Relaxed structures: LiAuSn

In LiAuSn, every Au atom was replaced by Ag, Cd or Hg. Each began in the structure of LiAuSn, and the atoms and the lattice relaxed within its symmetry.

LiAgSn (P63/mmc), unstable to distortion according to a learned potential, relaxed in PBE (GPAW):
{"group": "P6_3/mmc", "cell": {"a": 4.782, "c": 6.116}, "sites": [["Ag", "2c", "1/3", "2/3", 0.25], ["Li", "2a", 0, 0, 0], ["Sn", "2d", "1/3", "2/3", 0.75]]}

LiCdSn (P63/mmc), held on the lattice of LiAuSn, relaxed in PBE (GPAW):
{"group": "P6_3/mmc", "cell": {"a": 4.743, "c": 6.146}, "sites": [["Cd", "2c", "1/3", "2/3", 0.25], ["Li", "2a", 0, 0, 0], ["Sn", "2d", "1/3", "2/3", 0.75]]}
